Computed properties of HfPt2Se3S2Te (Cm)

HfPt2Se3S2Te was modelled from HfPt2Se5Te (Cm; itself made from PtSe2 by substitution) by replacing 40% of the Se by S in an ordered pattern.

Method
We optimised the atoms and lattice with plane-wave r2SCAN+D3(BJ) in VASP, keeping the symmetry. For comparison we relaxed it with PBE+D3(BJ) (VASP).

Computing times, on virtual CPUs of a shared server
Method | k-points | One run
r2SCAN+D3(BJ) (VASP) | 9×6×9 | not given
r2SCAN+D3(BJ) (GPAW) | 9×6×9 | 19 min on 8 CPUs
PBE+D3(BJ) (VASP) | 9×6×9 | not given
One run is the wall time to compute the 9-atom cell from scratch, at fixed geometry with those k-points, plus any analysis of its bands, orbitals and charges, which differs between methods.

The density of states is a broadened average over interpolated bands, and can be 20% or more from the value at the Fermi level itself. The orbitals' densities at the program's own Fermi level add up to more than the r2SCAN+D3(BJ) density of states. Two such values in three are over 10% too low, and some by half. The formation energy's elemental references include the S8 molecule.

Structure
The crystal is monoclinic (Cm). Its primitive cell in JSON:
{"lattice_angstrom": [[0.0, 3.6918, 0.0], [0.1613, 0.0, 5.9898], [9.2684, -1.8459, 0.2672]], "species": ["Se", "Se", "Se", "S", "S", "Te", "Hf", "Pt", "Pt"], "fractional": [[0.8934, 0.6972, 0.7868], [0.5577, 0.7708, 0.1155], [0.1, 0.2256, 0.2], [0.4486, 0.2217, 0.8971], [0.2202, 0.814, 0.4403], [0.7744, 0.2895, 0.5487], [0.347, 0.9764, 0.6939], [0.9944, 0.9865, 0.9888], [0.6644, 0.0183, 0.3288]]}

Properties
Property | Method and value
Formation energy (eV/atom) | r2SCAN+D3(BJ) gives −0.750, PBE+D3(BJ) gives −0.644
Volume per atom (Å³) | r2SCAN+D3(BJ) gives 22.76, PBE+D3(BJ) gives 21.90
Density of states within 0.4 eV of E_F (states/eV per atom) | r2SCAN+D3(BJ) gives 0.16, PBE+D3(BJ) gives 0.21

It has no band gap in r2SCAN+D3(BJ), and the states at the Fermi level are mainly Pt d, Te p and Se p.

Stability
Its r2SCAN+D3(BJ) energy of mixing from HfPt2Se5Te and HfPt2S5Te in the Cm structure is −6 meV/atom.